Computed properties of Cs2AgPbCl6 (Fm-3m)

The starting structure is a calculated one from the Open Quantum Materials Database.

Structure relaxed by PBEsol in a DFT program. Relaxed separately: the hybrid HSE06, the machine-learned potential SevenNet-0 and r2SCAN.

Computing times, on virtual CPUs of a shared AMD EPYC server
Method | k-points | One run
PBEsol | 6×6×6 | 26 s on 1 CPU
r2SCAN | 6×6×6 | 26 s on 1 CPU
HSE06 | 6×6×6 | 36 s on 8 CPUs
SevenNet-0 | n/a | under 1 s on 1 CPU
One run is the wall time to compute the 10-atom cell from scratch, at fixed geometry with those k-points, plus any analysis of its bands, orbitals and charges, which differs between methods.

HSE06 tends to make a metal's bands too wide and its moments too large, so a GGA is often nearer to measurement. The density of states is a broadened average over interpolated bands, and can be 20% or more from the value at the Fermi level itself.

data_Cs2AgPbCl6
_symmetry_space_group_name_H-M 'Fm-3m'
_symmetry_Int_Tables_number 225
_cell_length_a 10.599
_cell_length_b 10.599
_cell_length_c 10.599
_cell_angle_alpha 90
_cell_angle_beta 90
_cell_angle_gamma 90
loop_
_atom_site_label
_atom_site_fract_x
_atom_site_fract_y
_atom_site_fract_z
Cl1 0 0 0.2433
Ag1 0 0 0
Cs1 0.25 0.25 0.25
Pb1 0 0 0.5

At 0 K, PBEsol finds no imaginary vibration at the zone centre, though SevenNet-0 finds a vibration that is very soft or unstable.

Property | PBEsol | HSE06 | SevenNet-0 | r2SCAN
Formation energy (eV/atom) | −1.372 | −1.386 | −1.390 | −1.568
Volume per atom (Å³) | 29.77 | 31.29 | 32.61 | 30.84
Bulk modulus (GPa) | 32 | n/a | 21 | 31
Density of states within 0.4 eV of E_F (states/eV per atom) | 0.15 | 0.13 | n/a | 0.15
Shear modulus (GPa) | 12 | n/a | 6 | 12
Debye temperature from elasticity (K) | 174 | n/a | 125 | 177

It has no band gap in PBEsol, and the states at the Fermi level are mainly Cl p and Ag d. It has none in HSE06 either.